ZrIr2Ga (P4/mmm)

ZrIr2Ga was modelled from ZrIr2Zn (P4/mmm) by replacing Zn by Ga.

Structure relaxed by r2SCAN in our DFT code. Relaxed separately: the hybrid HSE06 (our DFT code).

Computing times, on virtual CPUs of a shared AMD EPYC server
Method | k-points | One run
r2SCAN (our DFT code) | 9×9×11 | 29 s on 1 CPU
LAK (VASP) | 9×9×11 | not given
HSE06 (our DFT code) | 7×7×9 | 38 s on 2 CPUs
One run is the wall time to compute the 4-atom cell from scratch, at fixed geometry with those k-points, plus any analysis of its bands, orbitals and charges, which differs between methods.

The plasma energy is the unscreened one, from the bands' slopes on the Fermi surface, which was sampled on a fine grid of its own, and not on the k-mesh. It is not the plasmon's energy, which is shifted by transitions between bands. Among metals that have been measured, Drude fits to optical data mostly come within 10% of such values for simple and noble metals. They are up to about 40% lower for transition metals and their compounds, and lower still for strongly correlated ones. The mean over directions is a root mean square, and can be far from the value in any one direction: here the values in the basal plane and along c differ by a factor of up to 2.4. Spin-orbit coupling can matter with Ir: in tests on metals with 5d elements, it lowered the plasma energy by 5% typically and 17% at most. The resistivity is only the part that phonons cause in a perfect, ordered crystal, by the Boltzmann equation with harmonic phonons and no thermal expansion. In tests, half of 74 compounds measured 1.1 to 2 times r2SCAN's value, or 1.2 to 2.1 times PBEsol's, in part from their defects. A quarter measured more, carbides often several times as much, and a few about a third less than was computed. Spin-orbit coupling is left out, and can matter with Ir: in tests with Ta, W, Re, Ir and Pt, leaving it out put the resistivity 4 to 36% low. The mean over directions is the inverse of the mean conductivity, and is near a polycrystal's value. HSE06 tends to make a metal's bands too wide and its moments too large, so a GGA is often nearer to measurement.

Method | Formation energy (eV/atom) | Volume per atom (Å³) | Resistivity from phonons at 300 K (mean over directions), in μΩ cm | Drude plasma energy (mean over directions), in eV
r2SCAN | −0.774 | 15.80 | 11.4 | 4.86
HSE06 | −0.889 | 15.66 | n/a | n/a

It has no band gap in r2SCAN. It has none in HSE06 either. Local-orbital vdW-DF2 in the program SIESTA disagrees on the volume per atom, giving 17.43 Å³.

At 0 K, r2SCAN finds no imaginary vibration in a supercell of 144 atoms, though the machine-learned potential MACE-MPA-0 finds it unstable, with imaginary vibration in a supercell of 32 atoms (down to 65i cm⁻¹).

{"space_group": "P4/mmm (No. 123)", "abc_angstrom": [4.189, 4.189, 3.603], "angles": [90, 90, 90], "sites": [["Ga", "1c", 0.5, 0.5, 0], ["Zr", "1a", 0, 0, 0], ["Ir", "2e", 0, 0.5, 0.5]]}